Relaxed structures: Cs3Cl2Br

In Cs3Cl2Br, one Br atom in 4 was replaced by S or Se. All runs used one cell of 24 atoms, in which the atoms and the lattice relaxed.

Cs3Cl2Br (P-3m1), relaxed in r2SCAN (our DFT code):
{"group": "P-3m1", "cell": {"a": 5.025, "c": 12.312}, "sites": [["Br", "1b", 0, 0, 0.5], ["Cl", "2d", "1/3", "2/3", 0.8388], ["Cs", "1a", 0, 0, 0], ["Cs", "2d", "1/3", "2/3", 0.3225]]}

Cs3Cl2Br (P-3m1), relaxed in LDA (CP2K):
{"group": "P-3m1", "cell": {"a": 4.85, "c": 11.915}, "sites": [["Br", "1b", 0, 0, 0.5], ["Cl", "2d", "1/3", "2/3", 0.8387], ["Cs", "1a", 0, 0, 0], ["Cs", "2d", "1/3", "2/3", 0.3227]]}

S substituting for Br in Cs3Cl2Br (P-3m1), 1 in 4, spin-polarized, relaxed in r2SCAN (our DFT code):
{"group": "P-3m1", "cell": {"a": 10.006, "c": 12.371}, "sites": [["Br", "3f", 0, 0.5, 0.5], ["Cl", "2d", "1/3", "2/3", 0.1627], ["Cl", "6i", 0.1669, 0.3337, 0.839], ["Cs", "1a", 0, 0, 0], ["Cs", "2d", "1/3", "2/3", 0.6775], ["Cs", "3e", 0, 0.5, 0], ["Cs", "6i", 0.1652, 0.3304, 0.323], ["S", "1b", 0, 0, 0.5]]}

S substituting for Br in Cs3Cl2Br (P-3m1), 1 in 4, spin-polarized, relaxed in PBEsol (our DFT code):
{"group": "P-3m1", "cell": {"a": 9.84, "c": 12.176}, "sites": [["Br", "3f", 0, 0.5, 0.5], ["Cl", "2d", "1/3", "2/3", 0.1634], ["Cl", "6i", 0.1669, 0.3337, 0.8388], ["Cs", "1a", 0, 0, 0], ["Cs", "2d", "1/3", "2/3", 0.6771], ["Cs", "3e", 0, 0.5, 0], ["Cs", "6i", 0.1649, 0.3297, 0.3237], ["S", "1b", 0, 0, 0.5]]}

Se substituting for Br in Cs3Cl2Br (P-3m1), 1 in 4, spin-polarized, relaxed in r2SCAN (our DFT code):
{"group": "P-3m1", "cell": {"a": 10.026, "c": 12.419}, "sites": [["Br", "3f", 0, 0.5, 0.5], ["Cl", "2d", "1/3", "2/3", 0.1599], ["Cl", "6i", 0.1671, 0.3342, 0.8394], ["Cs", "1a", 0, 0, 0], ["Cs", "2d", "1/3", "2/3", 0.677], ["Cs", "3e", 0, 0.5, 0], ["Cs", "6i", 0.1676, 0.3351, 0.32], ["Se", "1b", 0, 0, 0.5]]}

Se substituting for Br in Cs3Cl2Br (P-3m1), 1 in 4, spin-polarized, relaxed in PBEsol (our DFT code):
{"group": "P-3m1", "cell": {"a": 9.855, "c": 12.237}, "sites": [["Br", "3f", 0, 0.5, 0.5], ["Cl", "2d", "1/3", "2/3", 0.1609], ["Cl", "6i", 0.1671, 0.3343, 0.8392], ["Cs", "1a", 0, 0, 0], ["Cs", "2d", "1/3", "2/3", 0.6766], ["Cs", "3e", 0, 0.5, 0], ["Cs", "6i", 0.1672, 0.3344, 0.3207], ["Se", "1b", 0, 0, 0.5]]}
